Relaxed structures: Lu6PdIn2

In Lu6PdIn2, every Pd atom was replaced by Ni, Zn or Pt. Each began in the structure of Lu6PdIn2, and the atoms and the lattice relaxed within its symmetry.

Lu6NiIn2 (P-62m), relaxed in PBEsol (GPAW):
{"group": "P-62m", "cell": {"a": 8.399, "c": 3.566}, "sites": [["In", "2d", "1/3", "2/3", 0.5], ["Lu", "3f", 0, 0.3917, 0], ["Lu", "3g", 0, 0.76, 0.5], ["Ni", "1a", 0, 0, 0]]}

Lu6ZnIn2 (P-62m), relaxed in PBEsol (GPAW):
{"group": "P-62m", "cell": {"a": 8.445, "c": 3.603}, "sites": [["In", "2d", "1/3", "2/3", 0.5], ["Lu", "3f", 0, 0.3858, 0], ["Lu", "3g", 0, 0.7338, 0.5], ["Zn", "1a", 0, 0, 0]]}

Lu6PtIn2 (P-62m), relaxed in PBEsol (GPAW):
{"group": "P-62m", "cell": {"a": 8.396, "c": 3.668}, "sites": [["In", "2d", "1/3", "2/3", 0.5], ["Lu", "3f", 0, 0.387, 0], ["Lu", "3g", 0, 0.7482, 0.5], ["Pt", "1a", 0, 0, 0]]}
